Relaxed structures: Zn2SiO4

In Zn2SiO4, one Si atom in 4 was replaced by B or Bi. All runs used one cell of 28 atoms, in which the atoms and the lattice relaxed.

Zn2SiO4 (Imma), relaxed in BEEF-vdW (VASP):
{"group": "Imma", "cell": {"a": 5.82, "b": 11.67, "c": 8.579}, "sites": [["O", "4e", 0, 0.25, 0.2877], ["O", "4e", 0, 0.25, 0.7878], ["O", "8h", 0, 0.0132, 0.2586], ["O", "16j", 0.2355, 0.1229, 0.4907], ["Si", "8h", 0, 0.1209, 0.3833], ["Zn", "4a", 0, 0, 0], ["Zn", "4e", 0, 0.25, 0.0326], ["Zn", "8g", 0.25, 0.1254, 0.75]]}

Zn2SiO4 (Imma), relaxed in r2SCAN+D3(BJ) (our DFT code):
{"group": "Imma", "cell": {"a": 5.723, "b": 11.469, "c": 8.349}, "sites": [["O", "4e", 0, 0.25, 0.2843], ["O", "4e", 0, 0.25, 0.7847], ["O", "8h", 0, 0.0118, 0.2566], ["O", "16j", 0.2368, 0.123, 0.4918], ["Si", "8h", 0, 0.1208, 0.3827], ["Zn", "4a", 0, 0, 0], ["Zn", "4e", 0, 0.25, 0.0303], ["Zn", "8g", 0.25, 0.1259, 0.75]]}

B substituting for Si in Zn2SiO4 (Imma), 1 in 4, spin-polarized, relaxed in r2SCAN (our DFT code):
28
Lattice="5.6519 0 0 -2.826 5.6709 4.1632 2.826 -5.6828 4.1798" pbc="T T T"
Zn 0 0.008 0.051
O 2.826 0.13 2.005
Zn 1.396 -1.379 2.114
Zn 4.256 -1.379 2.114
O 0 0.211 2.263
O 2.826 -2.805 2.37
O 0 2.741 2.419
B 0 1.366 3.225
Si 0 4.216 3.198
Zn 2.826 2.792 3.864
O 1.247 1.385 4.049
O 4.405 1.385 4.049
Zn 2.826 0.05 4.139
O -1.357 4.257 4.124
O 1.357 4.257 4.124
O 4.307 -4.284 4.211
O 6.997 -4.284 4.211
O 1.359 -1.394 4.231
O 4.293 -1.394 4.231
Zn 2.826 -2.859 4.536
Si 5.652 -4.3 5.13
Si 5.652 -1.351 5.13
O 5.652 -2.828 5.946
O 2.826 2.81 5.978
O 5.652 -0.127 6.208
Zn 1.39 1.403 6.193
Zn 4.262 1.403 6.193
O 2.826 -0.192 6.324

B substituting for Si in Zn2SiO4 (Imma), 1 in 4, spin-polarized, relaxed in PBEsol (our DFT code):
28
Lattice="5.6537 0 0 -2.8268 5.669 4.1638 2.8268 -5.6828 4.1829" pbc="T T T"
Zn 0 0.009 0.062
O 2.827 0.123 2.009
Zn 1.393 -1.38 2.116
Zn 4.26 -1.38 2.116
O 0 0.206 2.258
O 2.827 -2.802 2.383
O 0 2.729 2.414
B 0 1.363 3.218
Si 0 4.213 3.196
Zn 2.827 2.786 3.869
Zn 2.827 0.055 4.14
O 1.246 1.385 4.052
O 4.408 1.385 4.052
O -1.363 4.252 4.128
O 1.363 4.252 4.128
O 4.304 -4.284 4.206
O 7.003 -4.284 4.206
O 1.366 -1.394 4.233
O 4.288 -1.394 4.233
Zn 2.827 -2.857 4.534
Si 5.654 -4.303 5.132
Si 5.654 -1.347 5.137
O 5.654 -2.829 5.959
O 2.827 2.806 5.972
O 5.654 -0.12 6.224
Zn 1.389 1.405 6.192
Zn 4.265 1.405 6.192
O 2.827 -0.188 6.322

B substituting for Si in Zn2SiO4 (Imma), 1 in 4, spin-polarized, relaxed in BEEF-vdW (VASP):
28
Lattice="5.7403 0 0 -2.8702 5.7661 4.2571 2.8702 -5.7744 4.2689" pbc="T T T"
Zn 0 0.005 0.039
O 2.87 0.145 2.042
Zn 1.421 -1.408 2.158
Zn 4.32 -1.408 2.158
O 0 0.247 2.334
O 2.87 -2.86 2.452
O 0 2.801 2.491
B 0 1.402 3.301
Si 0 4.29 3.274
Zn 2.87 2.844 3.929
O 1.258 1.417 4.129
O 4.482 1.417 4.129
Zn 2.87 0.052 4.224
O -1.37 4.331 4.211
O 1.37 4.331 4.211
O 4.381 -4.358 4.317
O 7.1 -4.358 4.317
O 1.371 -1.412 4.325
O 4.369 -1.412 4.325
Zn 2.87 -2.905 4.658
Si 5.74 -4.37 5.239
Si 5.74 -1.377 5.234
O 5.74 -2.874 6.05
O 2.87 2.855 6.082
O 5.74 -0.147 6.327
Zn 1.411 1.422 6.335
Zn 4.329 1.422 6.335
O 2.87 -0.204 6.476

B substituting for Si in Zn2SiO4 (Imma), 1 in 4, spin-polarized, relaxed in r2SCAN+D3(BJ) (our DFT code):
28
Lattice="5.6372 0 0 -2.8186 5.6551 4.1438 2.8186 -5.6682 4.1619" pbc="T T T"
Zn 0 0.009 0.055
O 2.819 0.129 1.998
Zn 1.391 -1.374 2.104
Zn 4.246 -1.374 2.104
O 0 0.206 2.247
O 2.819 -2.795 2.354
O 0 2.73 2.404
B 0 1.36 3.209
Si 0 4.202 3.182
Zn 2.819 2.782 3.848
O 1.243 1.38 4.033
O 4.394 1.38 4.033
Zn 2.819 0.051 4.121
O -1.354 4.245 4.107
O 1.354 4.245 4.107
O 4.296 -4.272 4.189
O 6.979 -4.272 4.189
O 1.356 -1.391 4.212
O 4.281 -1.391 4.212
Zn 2.819 -2.851 4.514
Si 5.637 -4.288 5.107
Si 5.637 -1.348 5.109
O 5.637 -2.821 5.925
O 2.819 2.802 5.956
O 5.637 -0.126 6.186
Zn 1.386 1.399 6.165
Zn 4.251 1.399 6.165
O 2.819 -0.192 6.293

Bi substituting for Si in Zn2SiO4 (Imma), 1 in 4, spin-polarized, relaxed in r2SCAN (our DFT code):
28
Lattice="5.8222 0 0 -2.9111 6.0372 4.3078 2.9111 -5.9496 4.1878" pbc="T T T"
O 5.822 -0.353 1.822
Zn 1.492 -1.601 2.053
Zn 4.33 -1.601 2.053
O 2.911 0.294 2.1
O 2.911 -2.956 2.432
Bi 0 1.364 3.114
Zn 2.911 3.067 4.123
O -1.347 4.508 4.189
O 1.347 4.508 4.189
O 4.425 -4.448 4.308
O 7.22 -4.448 4.308
O 1.351 -1.334 4.282
O 4.472 -1.334 4.282
Zn 2.911 -2.884 4.435
Zn 2.911 0.026 4.351
O 1.57 1.565 4.437
O 4.252 1.565 4.437
Si 5.822 -4.44 5.191
Si 5.822 -1.396 5.225
O 5.822 -2.92 5.98
O 2.911 3.024 6.22
O 5.822 -0.145 6.307
O 2.911 -2.593 6.411
O 2.911 0.047 6.535
Zn 1.489 1.584 6.484
Zn 4.333 1.584 6.484
Si 2.911 -1.303 7.452
Zn 5.822 -0.008 8.355

Bi substituting for Si in Zn2SiO4 (Imma), 1 in 4, spin-polarized, relaxed in PBEsol (our DFT code) (doubtful):
28
Lattice="5.824 0 0 -2.912 6.034 4.3016 2.912 -5.953 4.1911" pbc="T T T"
O 5.824 -0.355 1.829
Zn 1.493 -1.599 2.05
Zn 4.331 -1.599 2.05
O 2.912 0.285 2.101
O 2.912 -2.948 2.44
Bi 0 1.355 3.119
Zn 2.912 3.064 4.109
O -1.353 4.499 4.188
O 1.353 4.499 4.188
O 4.419 -4.451 4.301
O 7.229 -4.451 4.301
O 1.355 -1.335 4.276
O 4.469 -1.335 4.276
Zn 2.912 -2.886 4.436
Zn 2.912 0.017 4.356
O 1.584 1.556 4.442
O 4.24 1.556 4.442
Si 5.824 -4.447 5.19
Si 5.824 -1.394 5.226
O 5.824 -2.924 5.988
O 2.912 3.024 6.205
O 5.824 -0.134 6.312
O 2.912 -2.607 6.401
O 2.912 0.046 6.532
Zn 1.49 1.579 6.481
Zn 4.334 1.579 6.481
Si 2.912 -1.312 7.449
Zn 5.824 -0.015 8.356

Bi substituting for Si in Zn2SiO4 (Imma), 1 in 4, spin-polarized, relaxed in BEEF-vdW (VASP):
28
Lattice="5.9291 0 0 -2.9646 6.1447 4.3884 2.9646 -6.0643 4.2786" pbc="T T T"
O 5.929 -0.362 1.843
Zn 1.52 -1.625 2.081
Zn 4.409 -1.625 2.081
O 2.965 0.352 2.123
O 2.965 -2.979 2.507
Bi 0 1.367 3.198
Zn 2.965 3.1 4.183
O -1.359 4.574 4.259
O 1.359 4.574 4.259
O 4.519 -4.52 4.386
O 7.339 -4.52 4.386
O 1.362 -1.347 4.38
O 4.567 -1.347 4.38
Zn 2.965 -2.945 4.545
Zn 2.965 0.011 4.476
O 1.601 1.583 4.543
O 4.328 1.583 4.543
Si 5.929 -4.507 5.282
Si 5.929 -1.421 5.331
O 5.929 -2.967 6.072
O 2.965 3.074 6.323
O 5.929 -0.17 6.437
O 2.965 -2.667 6.562
Zn 1.525 1.606 6.625
Zn 4.404 1.606 6.625
O 2.965 0.012 6.683
Si 2.965 -1.354 7.603
Zn 5.929 -0.047 8.512

Bi substituting for Si in Zn2SiO4 (Imma), 1 in 4, spin-polarized, relaxed in r2SCAN+D3(BJ) (our DFT code):
28
Lattice="5.8028 0 0 -2.9014 6.0204 4.2911 2.9014 -5.9315 4.1696" pbc="T T T"
O 5.803 -0.35 1.817
Zn 1.488 -1.596 2.046
Zn 4.315 -1.596 2.046
O 2.901 0.285 2.096
O 2.901 -2.954 2.416
Bi 0 1.363 3.094
Zn 2.901 3.061 4.105
O -1.344 4.497 4.176
O 1.344 4.497 4.176
O 4.407 -4.435 4.294
O 7.199 -4.435 4.294
O 1.348 -1.332 4.261
O 4.455 -1.332 4.261
Zn 2.901 0.026 4.332
Zn 2.901 -2.876 4.413
O 1.564 1.561 4.416
O 4.238 1.561 4.416
Si 5.803 -4.429 5.173
Si 5.803 -1.392 5.203
O 5.803 -2.912 5.963
O 2.901 3.017 6.201
O 5.803 -0.141 6.28
O 2.901 -2.579 6.38
O 2.901 0.053 6.507
Zn 1.483 1.581 6.456
Zn 4.32 1.581 6.456
Si 2.901 -1.295 7.422
Zn 5.803 -0.003 8.32

Bi substituting for Si in Zn2SiO4 (Imma), 1 in 4, spin-polarized, relaxed in HSE06 (our DFT code):
28
Lattice="5.8272 0 0 -2.9136 6.0346 4.3233 2.9136 -5.9518 4.2098" pbc="T T T"
O 5.827 -0.328 1.835
Zn 1.491 -1.6 2.067
Zn 4.336 -1.6 2.067
O 2.914 0.297 2.099
O 2.914 -2.959 2.452
Bi 0 1.363 3.138
Zn 2.914 3.064 4.147
O -1.346 4.511 4.205
O 1.346 4.511 4.205
O 4.433 -4.451 4.328
O 7.222 -4.451 4.328
O 1.35 -1.338 4.306
O 4.477 -1.338 4.306
Zn 2.914 0.021 4.379
O 1.561 1.557 4.442
O 4.267 1.557 4.442
Zn 2.914 -2.895 4.462
Si 5.827 -4.444 5.211
Si 5.827 -1.401 5.248
O 5.827 -2.925 5.994
O 2.914 3.023 6.232
O 5.827 -0.154 6.33
O 2.914 -2.614 6.466
Zn 1.494 1.586 6.51
Zn 4.333 1.586 6.51
O 2.914 0.034 6.563
Si 2.914 -1.308 7.491
Zn 5.827 -0.01 8.39
